Relaxed structures: Si3N4

One point defect at a time was put into Si3N4: N vacancy; Si vacancy (6-fold site); Si vacancy (4-fold site). The perfect cell has 28 atoms. Its lattice was held, and the atoms relaxed.

A neutral N vacancy in Si3N4 (Fd-3m), 28-atom cell, spin-polarized, relaxed in PBE (VASP):
27
Lattice="0 -3.8938 -3.8938 0 -3.8938 3.8938 -7.7877 0 0" pbc="T T T"
N -4.798 -2.975 -2.975
Si -4.868 -4.863 -2.916
Si -2.911 -2.936 -2.936
N -6.726 -4.91 -2.827
N -1.027 -2.843 -2.843
Si -5.857 -1.941 -1.941
Si -4.868 -6.81 -0.969
N -6.726 -6.721 -1.016
Si -6.81 -4.859 -0.965
N -4.911 -4.916 -1.022
N -2.871 -2.879 -1.037
Si -1 -2.939 -1.001
Si -2.945 -1.009 -1.009
N -0.918 -4.809 -0.915
N -6.895 -2.947 -0.898
N -4.807 -0.917 -0.917
Si -3.902 -3.892 0.002
Si -0.009 -0.029 -0.029
N -6.895 -4.792 0.947
N -0.92 -2.975 0.919
N -2.949 -0.923 0.892
N -2.871 -4.931 1.015
Si -1 -4.895 0.955
Si -6.817 -2.898 0.996
N -4.915 -2.86 1.034
Si -1.937 -1.951 1.943
N -2.949 -3.002 2.971

A neutral Si vacancy (6-fold site) in Si3N4 (Fd-3m), 28-atom cell, relaxed in PBE (VASP):
{"group": "P2/m", "cell": {"a": 5.507, "b": 5.507, "c": 7.788, "beta": 90.0}, "sites": [["N", "2m", 0.0191, 0, 0.7527], ["N", "2m", 0.4835, 0, 0.7431], ["N", "2n", 0.0132, 0.5, 0.7536], ["N", "2n", 0.481, 0.5, 0.7644], ["N", "4o", 0.2486, 0.266, 0.9939], ["N", "4o", 0.2826, 0.2509, 0.5088], ["Si", "1b", 0, 0.5, 0], ["Si", "1e", 0.5, 0.5, 0], ["Si", "1g", 0.5, 0, 0.5], ["Si", "2m", 0.2494, 0, 0.1257], ["Si", "2n", 0.2598, 0.5, 0.3693], ["Si", "4o", 0.2424, 0.2457, 0.7466]]}

A neutral Si vacancy (4-fold site) in Si3N4 (Fd-3m), 28-atom cell, relaxed in PBE (VASP):
{"group": "P-4m2", "cell": {"a": 5.507, "c": 7.788}, "sites": [["N", "4j", 0, 0.2303, 0.1249], ["N", "4j", 0, 0.3211, 0.6466], ["N", "4k", 0.2405, 0.5, 0.8768], ["N", "4k", 0.2659, 0.5, 0.382], ["Si", "1b", 0.5, 0.5, 0], ["Si", "2g", 0, 0.5, 0.2546], ["Si", "4j", 0, 0.258, 0.8794], ["Si", "4k", 0.267, 0.5, 0.6306]]}
